Relaxed structures: TiWSi

In TiWSi, one Ti atom in 8 was replaced by Mg or Nb. All runs used one cell of 24 atoms, in which the atoms and the lattice relaxed.

TiWSi (Pnma), relaxed in HSE06:
{"group": "Pnma", "cell": {"a": 6.674, "b": 3.36, "c": 8.042}, "sites": [["Si", "4c", 0.2488, 0.75, 0.8592], ["Ti", "4c", 0.0457, 0.75, 0.1679], ["W", "4c", 0.1366, 0.75, 0.5631]]}

Mg substituting for Ti in TiWSi (Pnma), 1 in 8, relaxed in r2SCAN:
24
Lattice="0 -6.7343 0 6.7515 0 0.0008 0.001 3.3672 8.07" pbc="T T T"
W 4.302 -5.893 0.519
W 4.278 -2.525 0.515
Si 1.686 -5.893 1.134
Si 1.68 -2.525 1.128
Ti 6.457 -4.216 1.354
Ti 6.457 -0.835 1.354
Ti 3.074 -4.215 2.67
Ti 3.074 -0.836 2.67
Si 5.065 -2.525 2.893
Si 5.102 0.842 2.898
W 0.921 -2.525 3.529
W 0.922 0.842 3.527
W 5.856 -4.184 4.543
W 5.856 -0.867 4.543
Si 1.654 -4.195 5.194
Si 1.654 -0.856 5.194
Mg 3.652 0.842 5.3
Ti 3.692 -2.525 5.376
Ti 0.303 0.842 6.735
Ti 0.291 -2.525 6.763
Si 5.064 -0.841 6.936
Si 5.064 2.525 6.936
W 2.464 -0.852 7.568
W 2.464 2.535 7.568

Mg substituting for Ti in TiWSi (Pnma), 1 in 8, relaxed in PBEsol:
24
Lattice="0 -6.6749 0 6.7297 0 0.0027 0.0033 3.3374 8.0542" pbc="T T T"
W 4.285 -5.841 0.523
W 4.263 -2.503 0.522
Si 1.676 -5.841 1.133
Si 1.671 -2.503 1.127
Ti 6.435 -4.177 1.353
Ti 6.435 -0.829 1.353
Ti 3.061 -4.178 2.667
Ti 3.061 -0.828 2.667
Si 5.044 -2.503 2.891
Si 5.084 0.834 2.889
W 0.916 -2.503 3.515
W 0.919 0.834 3.515
W 5.84 -4.149 4.542
W 5.84 -0.857 4.542
Si 1.651 -4.154 5.186
Si 1.651 -0.852 5.186
Mg 3.642 0.834 5.282
Ti 3.683 -2.503 5.367
Ti 0.308 0.834 6.723
Ti 0.292 -2.503 6.752
Si 5.056 -0.832 6.925
Si 5.056 2.501 6.925
W 2.463 -0.844 7.549
W 2.463 2.512 7.549

Mg substituting for Ti in TiWSi (Pnma), 1 in 8, relaxed in r2SCAN+SOC:
24
Lattice="0 -6.7396 0 6.7474 0 0.0016 0.002 3.3698 8.0664" pbc="T T T"
W 4.299 -5.897 0.52
W 4.276 -2.527 0.516
Si 1.686 -5.897 1.134
Si 1.68 -2.527 1.127
Ti 6.455 -4.218 1.355
Ti 6.455 -0.837 1.355
Ti 3.074 -4.218 2.668
Ti 3.074 -0.836 2.668
Si 5.062 -2.527 2.894
Si 5.101 0.842 2.897
W 0.92 -2.527 3.527
W 0.921 0.842 3.525
W 5.853 -4.187 4.543
W 5.853 -0.868 4.543
Si 1.652 -4.198 5.191
Si 1.652 -0.857 5.191
Mg 3.649 0.842 5.299
Ti 3.687 -2.527 5.378
Ti 0.303 0.842 6.732
Ti 0.289 -2.527 6.758
Si 5.061 -0.841 6.935
Si 5.061 2.526 6.935
W 2.464 -0.853 7.564
W 2.464 2.538 7.564

Mg substituting for Ti in TiWSi (Pnma), 1 in 8, relaxed in HSE06:
24
Lattice="0 -6.7115 0 6.7236 0 -0.0022 -0.0026 3.3558 8.061" pbc="T T T"
W 4.292 -5.873 0.519
W 4.264 -2.517 0.518
Si 1.678 -5.873 1.13
Si 1.67 -2.517 1.125
Ti 6.425 -4.202 1.351
Ti 6.425 -0.831 1.351
Ti 3.058 -4.202 2.665
Ti 3.058 -0.832 2.665
Si 5.046 -2.517 2.888
Si 5.084 0.839 2.893
W 0.923 -2.517 3.525
W 0.924 0.839 3.518
W 5.825 -4.167 4.537
W 5.825 -0.866 4.537
Si 1.643 -4.182 5.187
Si 1.643 -0.852 5.187
Mg 3.634 0.839 5.292
Ti 3.68 -2.517 5.367
Ti 0.305 0.839 6.724
Ti 0.293 -2.517 6.756
Si 5.038 -0.837 6.928
Si 5.038 2.515 6.928
W 2.442 -0.849 7.558
W 2.442 2.527 7.558

Nb substituting for Ti in TiWSi (Pnma), 1 in 8, relaxed in r2SCAN:
24
Lattice="0 -6.7501 0 6.7117 0 -0.004 -0.0048 3.375 8.0592" pbc="T T T"
W 4.261 -5.906 0.504
W 4.266 -2.531 0.501
Si 1.672 -5.906 1.149
Si 1.676 -2.531 1.135
Ti 6.416 -4.217 1.343
Ti 6.416 -0.845 1.343
Ti 3.059 -4.218 2.68
Ti 3.059 -0.845 2.68
Si 5.027 -2.531 2.882
Si 5.035 0.844 2.878
W 0.907 -2.531 3.513
W 0.911 0.844 3.529
W 5.797 -4.215 4.529
W 5.797 -0.847 4.529
Si 1.667 -4.2 5.166
Si 1.667 -0.863 5.166
Ti 3.653 -2.531 5.376
Nb 3.641 0.844 5.37
Ti 0.297 -2.531 6.716
Ti 0.298 0.844 6.705
Si 5.044 -0.851 6.929
Si 5.044 2.539 6.929
W 2.437 -0.849 7.555
W 2.437 2.537 7.555

Nb substituting for Ti in TiWSi (Pnma), 1 in 8, relaxed in PBEsol:
24
Lattice="0 -6.6859 0 6.693 0 -0.0045 -0.0054 3.3429 8.0427" pbc="T T T"
W 4.246 -5.85 0.508
W 4.251 -2.507 0.504
Si 1.663 -5.85 1.147
Si 1.668 -2.507 1.132
Ti 6.397 -4.178 1.339
Ti 6.397 -0.837 1.339
Ti 3.049 -4.177 2.675
Ti 3.049 -0.837 2.675
Si 5.01 -2.507 2.875
Si 5.017 0.836 2.872
W 0.901 -2.507 3.499
W 0.906 0.836 3.517
W 5.784 -4.175 4.525
W 5.784 -0.84 4.525
Si 1.663 -4.158 5.157
Si 1.663 -0.856 5.157
Ti 3.644 -2.507 5.363
Nb 3.63 0.836 5.358
Ti 0.298 -2.507 6.704
Ti 0.297 0.836 6.692
Si 5.034 -0.844 6.913
Si 5.034 2.515 6.913
W 2.433 -0.841 7.534
W 2.433 2.513 7.534

Nb substituting for Ti in TiWSi (Pnma), 1 in 8, relaxed in r2SCAN+SOC:
24
Lattice="0 -6.7597 0 6.7052 0 -0.0041 -0.0049 3.3798 8.0538" pbc="T T T"
W 4.257 -5.915 0.503
W 4.262 -2.535 0.5
Si 1.671 -5.915 1.148
Si 1.675 -2.535 1.134
Ti 6.412 -4.223 1.344
Ti 6.412 -0.847 1.344
Ti 3.058 -4.223 2.677
Ti 3.058 -0.846 2.677
Si 5.023 -2.535 2.881
Si 5.03 0.845 2.876
W 0.906 -2.535 3.511
W 0.911 0.845 3.527
W 5.791 -4.221 4.525
W 5.791 -0.849 4.525
Si 1.664 -4.206 5.163
Si 1.664 -0.864 5.163
Ti 3.647 -2.535 5.374
Nb 3.636 0.845 5.369
Ti 0.295 -2.535 6.709
Ti 0.296 0.845 6.698
Si 5.039 -0.853 6.924
Si 5.039 2.543 6.924
W 2.434 -0.851 7.55
W 2.434 2.541 7.55

Nb substituting for Ti in TiWSi (Pnma), 1 in 8, relaxed in HSE06:
24
Lattice="0 -6.74 0 6.6782 0 -0.0036 -0.0043 3.37 8.0407" pbc="T T T"
W 4.246 -5.897 0.502
W 4.249 -2.527 0.5
Si 1.659 -5.897 1.147
Si 1.662 -2.527 1.132
Ti 6.377 -4.211 1.343
Ti 6.377 -0.844 1.343
Ti 3.039 -4.211 2.672
Ti 3.039 -0.844 2.672
Si 4.997 -2.527 2.876
Si 5.004 0.842 2.873
W 0.907 -2.527 3.507
W 0.912 0.842 3.523
W 5.764 -4.208 4.517
W 5.764 -0.847 4.517
Si 1.664 -4.193 5.154
Si 1.664 -0.861 5.154
Ti 3.64 -2.527 5.364
Nb 3.63 0.842 5.359
Ti 0.302 -2.527 6.698
Ti 0.305 0.842 6.687
Si 5.024 -0.85 6.913
Si 5.024 2.535 6.913
W 2.418 -0.849 7.54
W 2.418 2.534 7.54
